Crystal record: CaFeSiO4 (Pnma)

The starting structure is that of CaCoGeO4 (Pnma), with Co replaced by Fe, and Ge replaced by Si.

Method
VASP relaxed the atoms and the lattice in PBE+U, with PBE PAW potentials (O, Si, Ca_pv, Fe_pv), a 520 eV cutoff, Gaussian smearing of 0.05 eV, U = 5.3 eV on Fe d and 2×4×5 k-points along the computed cell's own vectors. r2SCAN was run once at that geometry, with no U, from the same starting spins. The spins are collinear and spin–orbit coupling is left out, so no moment has an orbital part. An atom's moment is the part within a sphere round it, so the atoms' moments needn't add up to the cell's. In a test, such moments on V to Ni lay typically 0.2 to 0.4 μB from measured ordered moments. In a test, a search of spin orders like the one below ended with antiparallel spins for three in four known antiferromagnets, and with parallel ones for seven in eight ferromagnets.

Computing times, on virtual CPUs of a shared Intel Xeon server
Method | k-points | Work | Runs | Total CPU time
PBE+U (VASP) | 2×4×5 | 1 cell of 28 atoms, relaxed | 7 | 8 h
r2SCAN (VASP) | 2×4×5 | 1 cell of 28 atoms, fixed geometry | 1 | 1.9 h
A total includes any relaxation, mostly from another method's geometry, and further runs for band edges, spin states, other properties or references, whose cells and meshes can differ.

The PBE+U formation energy is against the pure elements, each relaxed by the same method but with no U on Fe. It includes the fitted corrections of Wang et al. (2021) that the Materials Project uses: −0.687 eV for each O and −2.256 eV for each Fe. In a test on known compounds, such values lay typically 0.05 eV per atom from measured enthalpies, and over 0.18 in one case of ten. It doesn't show whether the crystal is stable against other compounds.

Results
Property | Method and value
Net spin moment of the 28-atom cell | PBE+U gives 0.00 μB, r2SCAN gives 0.00 μB
Formation energy | PBE+U gives −2.918 eV/atom
Volume | PBE+U gives 12.87 Å³ per atom

In PBE+U the state given has antiparallel spins that cancel, and a gap at the computed k-points. Its spins started with sizes of 5 μB on Fe. The crystal was first relaxed from a start with parallel spins, and two other patterns of signs were then tried at that geometry. The lower lay 2 meV per atom of Fe below the first state, so it was relaxed in its turn and is the one given. The first had parallel spins, with a net moment of 16.00 μB for this cell. So small a difference leaves the true order open. The relaxation kept the symmetry of the atoms and their starting spins. Any distortions of under 0.02 Å were then averaged out.

Structure
The crystal is orthorhombic (Pnma). Its 28-atom cell in JSON:
{"lattice_angstrom": [[11.3041, 0.0, 0.0], [0.0, 6.4721, 0.0], [0.0, 0.0, 4.9239]], "species": ["O", "O", "O", "O", "O", "O", "O", "O", "O", "O", "O", "O", "O", "O", "O", "O", "Si", "Si", "Si", "Si", "Ca", "Ca", "Ca", "Ca", "Fe", "Fe", "Fe", "Fe"], "fractional": [[0.0794, 0.75, 0.2474], [0.9206, 0.25, 0.7526], [0.4206, 0.25, 0.7474], [0.5794, 0.75, 0.2526], [0.1511, 0.5464, 0.7146], [0.8489, 0.4536, 0.2854], [0.3489, 0.4536, 0.2146], [0.8489, 0.0464, 0.2854], [0.6511, 0.5464, 0.7854], [0.1511, 0.9536, 0.7146], [0.6511, 0.9536, 0.7854], [0.3489, 0.0464, 0.2146], [0.4508, 0.75, 0.7706], [0.5492, 0.25, 0.2294], [0.0492, 0.25, 0.2706], [0.9508, 0.75, 0.7294], [0.0838, 0.75, 0.5824], [0.9162, 0.25, 0.4176], [0.4162, 0.25, 0.0824], [0.5838, 0.75, 0.9176], [0.2767, 0.75, 0.0142], [0.7233, 0.25, 0.9858], [0.2233, 0.25, 0.5142], [0.7767, 0.75, 0.4858], [0.5, 0.5, 0.5], [0.0, 0.5, 0.0], [0.5, 0.0, 0.5], [0.0, 0.0, 0.0]]}

Spin moments in μB, in the same order of atoms:
PBE+U: 0.00 0.00 0.00 0.00 −0.02 −0.02 0.02 0.02 0.02 0.02 −0.02 −0.02 0.00 0.00 0.00 0.00 0.00 0.00 0.00 0.00 0.00 0.00 0.00 0.00 3.75 −3.75 −3.75 3.75
r2SCAN: 0.00 0.00 0.00 0.00 −0.03 −0.03 0.03 0.03 0.03 0.03 −0.03 −0.03 0.00 0.00 0.00 0.00 0.00 0.00 0.00 0.00 0.00 0.00 0.00 0.00 3.65 −3.65 −3.65 3.65